Relaxed structures: ScZnGaO4

In ScZnGaO4, one O atom in 16 (next to 3 Sc and 1 Zn) was replaced by N, F or P. All runs used one cell of 28 atoms, in which the atoms and the lattice relaxed.

ScZnGaO4 (R3m), relaxed in r2SCAN (VASP):
{"group": "R3m", "cell": {"a": 3.282, "c": 25.556}, "sites": [["Ga", "3a", 0, 0, 0.7861], ["O", "3a", 0, 0, 0.1189], ["O", "3a", 0, 0, 0.2974], ["O", "3a", 0, 0, 0.7095], ["O", "3a", 0, 0, 0.8634], ["Sc", "3a", 0, 0, 0.0039], ["Zn", "3a", 0, 0, 0.2208]]}

N substituting for O (next to 3 Sc and 1 Zn) in ScZnGaO4 (R3m), 1 in 16, spin-polarized, relaxed in r2SCAN (VASP):
{"group": "R3m", "cell": {"a": 6.564, "c": 25.715}, "sites": [["Ga", "3a", 0, 0, 0.2871], ["Ga", "9b", 0.0004, 0.5002, 0.2861], ["N", "3a", 0, 0, 0.7951], ["O", "3a", 0, 0, 0.2099], ["O", "3a", 0, 0, 0.3637], ["O", "3a", 0, 0, 0.6199], ["O", "9b", 0.0013, 0.5007, 0.7975], ["O", "9b", 0.0032, 0.5016, 0.2097], ["O", "9b", 0.1671, 0.3343, 0.951], ["O", "9b", 0.1679, 0.3358, 0.6957], ["Sc", "3a", 0, 0, 0.5024], ["Sc", "9b", 0.1675, 0.3349, 0.8389], ["Zn", "3a", 0, 0, 0.7209], ["Zn", "9b", 0.0017, 0.5009, 0.7213]]}

N substituting for O (next to 3 Sc and 1 Zn) in ScZnGaO4 (R3m), 1 in 16, spin-polarized, relaxed in PBEsol (Quantum ESPRESSO):
{"group": "R3m", "cell": {"a": 6.54, "c": 25.604}, "sites": [["Ga", "3a", 0, 0, 0.7871], ["Ga", "9b", 0.0006, 0.5003, 0.7859], ["N", "3a", 0, 0, 0.2961], ["O", "3a", 0, 0, 0.1196], ["O", "3a", 0, 0, 0.7095], ["O", "3a", 0, 0, 0.8639], ["O", "9b", 0.0014, 0.5007, 0.2978], ["O", "9b", 0.0037, 0.5018, 0.7092], ["O", "9b", 0.167, 0.3341, 0.4506], ["O", "9b", 0.1676, 0.3352, 0.1959], ["Sc", "3a", 0, 0, 0.0022], ["Sc", "9b", 0.1671, 0.3342, 0.3387], ["Zn", "3a", 0, 0, 0.222], ["Zn", "9b", 0.0019, 0.501, 0.2217]]}

F substituting for O (next to 3 Sc and 1 Zn) in ScZnGaO4 (R3m), 1 in 16, relaxed in r2SCAN (VASP):
{"group": "R3m", "cell": {"a": 6.609, "c": 25.783}, "sites": [["F", "3a", 0, 0, 0.2035], ["Ga", "3a", 0, 0, 0.7093], ["Ga", "9b", 0.0027, 0.5013, 0.7144], ["O", "3a", 0, 0, 0.3814], ["O", "3a", 0, 0, 0.6337], ["O", "3a", 0, 0, 0.7904], ["O", "9b", 0.0024, 0.5012, 0.7926], ["O", "9b", 0.0027, 0.5014, 0.3842], ["O", "9b", 0.004, 0.502, 0.6365], ["O", "9b", 0.1691, 0.3381, 0.5343], ["Sc", "3a", 0, 0, 0.4975], ["Sc", "9b", 0.0122, 0.5061, 0.492], ["Zn", "3a", 0, 0, 0.2896], ["Zn", "9b", 0.1685, 0.3369, 0.611]]}

F substituting for O (next to 3 Sc and 1 Zn) in ScZnGaO4 (R3m), 1 in 16, relaxed in PBEsol (Quantum ESPRESSO):
{"group": "R3m", "cell": {"a": 6.583, "c": 25.713}, "sites": [["F", "3a", 0, 0, 0.7034], ["Ga", "3a", 0, 0, 0.2089], ["Ga", "9b", 0.0025, 0.5013, 0.2146], ["O", "3a", 0, 0, 0.1333], ["O", "3a", 0, 0, 0.291], ["O", "3a", 0, 0, 0.8816], ["O", "9b", 0.0019, 0.5009, 0.2931], ["O", "9b", 0.0032, 0.5016, 0.8852], ["O", "9b", 0.0044, 0.5022, 0.1364], ["O", "9b", 0.1692, 0.3384, 0.0339], ["Sc", "3a", 0, 0, 0.9976], ["Sc", "9b", 0.0126, 0.5063, 0.9916], ["Zn", "3a", 0, 0, 0.789], ["Zn", "9b", 0.1685, 0.3371, 0.1103]]}

P substituting for O (next to 3 Sc and 1 Zn) in ScZnGaO4 (R3m), 1 in 16, spin-polarized, relaxed in r2SCAN (VASP):
{"group": "R3m", "cell": {"a": 6.621, "c": 26.283}, "sites": [["Ga", "3a", 0, 0, 0.2916], ["Ga", "9b", 0.1692, 0.3385, 0.6185], ["O", "3a", 0, 0, 0.2125], ["O", "3a", 0, 0, 0.3656], ["O", "3a", 0, 0, 0.6236], ["O", "9b", 0.0052, 0.5026, 0.8001], ["O", "9b", 0.0103, 0.5052, 0.2113], ["O", "9b", 0.17, 0.3401, 0.9468], ["O", "9b", 0.1783, 0.3565, 0.6917], ["P", "3a", 0, 0, 0.785], ["Sc", "3a", 0, 0, 0.4998], ["Sc", "9b", 0.173, 0.346, 0.8466], ["Zn", "3a", 0, 0, 0.7028], ["Zn", "9b", 0.0095, 0.5047, 0.7247]]}

P substituting for O (next to 3 Sc and 1 Zn) in ScZnGaO4 (R3m), 1 in 16, spin-polarized, relaxed in PBEsol (Quantum ESPRESSO):
{"group": "R3m", "cell": {"a": 6.595, "c": 26.18}, "sites": [["Ga", "3a", 0, 0, 0.2077], ["Ga", "9b", 0.0052, 0.5026, 0.215], ["O", "3a", 0, 0, 0.1339], ["O", "3a", 0, 0, 0.2881], ["O", "3a", 0, 0, 0.8763], ["O", "9b", 0.0076, 0.5038, 0.8876], ["O", "9b", 0.0238, 0.5119, 0.1415], ["O", "9b", 0.1692, 0.3384, 0.033], ["O", "9b", 0.1721, 0.3441, 0.6226], ["P", "3a", 0, 0, 0.7145], ["Sc", "3a", 0, 0, 0.0007], ["Sc", "9b", 0.0129, 0.5065, 0.9863], ["Zn", "3a", 0, 0, 0.7968], ["Zn", "9b", 0.1716, 0.3432, 0.108]]}
